Relaxed structures: PbSn2O3

In PbSn2O3, one Sn atom in 8 (site 2 of 2) was replaced by Au or Bi. All runs used one cell of 24 atoms, in which the atoms and the lattice relaxed.

Au substituting for Sn (site 2 of 2) in PbSn2O3 (P21/m), 1 in 8, relaxed in PBE+D3(BJ):
24
Lattice="-4.8666 3.7458 -0.2594 4.8666 3.7458 0.2594 -0.6292 -3.7458 -12.0368" pbc="T T T"
Sn -4.375 0.801 -11.603
Sn 0.491 1.071 -11.344
O -0.849 2.809 -11.17
O 0.124 -0.936 -10.831
O -5.044 0.777 -9.548
O -0.178 1.096 -9.289
Sn -1.245 -0.936 -9.178
Sn -1.467 2.809 -9.023
O -0.317 -0.936 -7.256
Pb -3.872 0.907 -7.307
O -0.391 2.809 -7.097
Pb 0.994 0.966 -7.048
O -0.125 0.869 -4.941
Pb -1.516 2.809 -4.934
O -0.125 4.75 -4.941
Pb 3.376 2.809 -4.726
O -0.31 2.809 -3.038
Sn 0.795 1.012 -2.9
Sn 0.795 4.607 -2.9
O 4.51 2.809 -2.58
O -0.249 1.009 -0.895
O -0.249 4.61 -0.895
Sn 3.468 2.809 -0.713
Au -1.793 2.809 -0.284

Bi substituting for Sn (site 2 of 2) in PbSn2O3 (P21/m), 1 in 8, relaxed in PBE+D3(BJ):
24
Lattice="-4.7446 3.9054 -0.0163 4.7446 3.9054 0.0163 -0.0363 -3.9054 -11.6994" pbc="T T T"
O 0.014 -0.976 -10.761
Sn -3.614 0.964 -10.764
O -0.015 2.929 -10.773
Sn 1.13 0.988 -10.748
O -0.063 -2.927 -8.924
O -0.063 0.975 -8.924
Sn -1.169 2.929 -8.865
Sn -1.166 -0.976 -8.83
O -0.091 -0.976 -6.932
Pb -3.522 0.977 -6.916
Pb 1.223 0.975 -6.9
O -0.09 2.929 -6.945
Pb -1.226 2.929 -4.841
Pb 3.512 2.929 -4.784
O 0.09 0.975 -4.745
O 0.09 4.883 -4.745
Sn 1.134 0.961 -2.847
O 0.064 2.929 -2.789
Sn 1.134 4.897 -2.847
O 0.033 6.834 -2.766
O -0.068 0.978 -0.942
Bi -1.225 2.929 -0.942
Sn 3.52 2.929 -0.921
O -0.068 4.88 -0.942
